Crystal record: ZrVTi2Ge2Si6 (C2)

ZrVTi2Ge2Si6 was modelled from HfTiGeSi3 (C2; itself made from TiSi2 by substitution) by replacing 50% of the Hf by Zr in an ordered pattern, then replacing Hf by V.

How was it computed?
Structure relaxed by r2SCAN in the program VASP. Relaxed separately: PBEsol (Quantum ESPRESSO) and the machine-learned potential PET-OMat-S.

Computing times, on virtual CPUs of a shared Intel Xeon server
Method | k-points | One run
r2SCAN (VASP) | 7×6×6 | not given
r2SCAN (GPAW) | 7×6×6 | 5.2 min on 8 CPUs
PBEsol (Quantum ESPRESSO) | 7×6×6 | not given
PET-OMat-S | n/a | under 1 s on 1 CPU
One run is the wall time to compute the 12-atom cell from scratch, at fixed geometry with those k-points, plus any analysis of its bands, orbitals and charges, which differs between methods.

The density of states is a broadened average over interpolated bands, and can be 20% or more from the value at the Fermi level itself. A review of the runs doubts the density of states, as the average over energy may be far from the value at the Fermi level itself, and can even change the other way.

Where are the atoms?
The crystal is monoclinic (C2). Its primitive cell in extended XYZ format, in Å:
12
Lattice="4.8703 0 -0.0032 0.0029 -4.1934 -4.3179 0.0029 4.1934 -4.3179" pbc="T T T"
Si 2.438 1.3 -4.319
Si 0.003 -2.747 -4.318
Si 1.164 -0.734 -2.235
Si 3.713 -0.734 -6.404
Si 1.176 0.765 -6.404
Si 3.7 0.765 -2.235
Ti 1.234 2.084 -2.162
Ti 3.642 2.084 -6.477
Ge 2.438 -1.328 -4.319
Ge 0.003 2.74 -4.318
Zr 2.438 4.192 -4.319
V 0.003 0.001 -4.318

What does the calculation predict?
Property | Method and value
Formation energy (eV/atom) | r2SCAN gives −0.429, PBEsol gives −0.575, PET-OMat-S gives −0.461
Volume per atom (Å³) | r2SCAN gives 14.70, PBEsol gives 14.45, PET-OMat-S gives 14.93
Bulk modulus (GPa) | PET-OMat-S gives 134
Density of states within 0.4 eV of E_F (states/eV per atom) | r2SCAN gives 0.29, PBEsol gives 0.31

It has no band gap in r2SCAN, and the states at the Fermi level are mainly Ti d and V d.

What is known of its stability?
At 0 K, PET-OMat-S finds no imaginary vibration in a supercell of 24 atoms.